Relaxed structures: Cu2CdSnTe4

Biaxial strain was applied to Cu2CdSnTe4 in the (001) plane. Positive strain is tensile. The atoms and the rest of the lattice relaxed, so that the only stress is the imposed one.

Cu2CdSnTe4 (I-42m), -1.2% biaxial strain in the (001) plane, relaxed in PBEsol (GPAW):
{"group": "I-42m", "cell": {"a": 6.116, "c": 12.434}, "sites": [["Cd", "2a", 0, 0, 0], ["Cu", "4d", 0, 0.5, 0.25], ["Sn", "2b", 0, 0, 0.5], ["Te", "8i", 0.2498, 0.2498, 0.3577]]}

Cu2CdSnTe4 (I-42m), +1.2% biaxial strain in the (001) plane, relaxed in PBEsol (GPAW):
{"group": "I-42m", "cell": {"a": 6.264, "c": 12.064}, "sites": [["Cd", "2a", 0, 0, 0], ["Cu", "4d", 0, 0.5, 0.25], ["Sn", "2b", 0, 0, 0.5], ["Te", "8i", 0.2491, 0.2491, 0.3568]]}

Cu2CdSnTe4 (I-42m), +2.4% biaxial strain in the (001) plane, relaxed in PBEsol (GPAW):
{"group": "I-42m", "cell": {"a": 6.339, "c": 11.873}, "sites": [["Cd", "2a", 0, 0, 0], ["Cu", "4d", 0, 0.5, 0.25], ["Sn", "2b", 0, 0, 0.5], ["Te", "8i", 0.2488, 0.2488, 0.3563]]}

Cu2CdSnTe4 (I-42m), +2.4% biaxial strain in the (001) plane, relaxed in r2SCAN (GPAW):
{"group": "I-42m", "cell": {"a": 6.391, "c": 11.999}, "sites": [["Cd", "2a", 0, 0, 0], ["Cu", "4d", 0, 0.5, 0.25], ["Sn", "2b", 0, 0, 0.5], ["Te", "8i", 0.2468, 0.2468, 0.3577]]}

Cu2CdSnTe4 (I-42m), +2.4% biaxial strain in the (001) plane, other dimensions held, relaxed in PBEsol (GPAW) (doubtful):
{"group": "I-42m", "cell": {"a": 6.339, "c": 12.248}, "sites": [["Cd", "2a", 0, 0, 0], ["Cu", "4d", 0, 0.5, 0.25], ["Sn", "2b", 0, 0, 0.5], ["Te", "8i", 0.2486, 0.2486, 0.357]]}
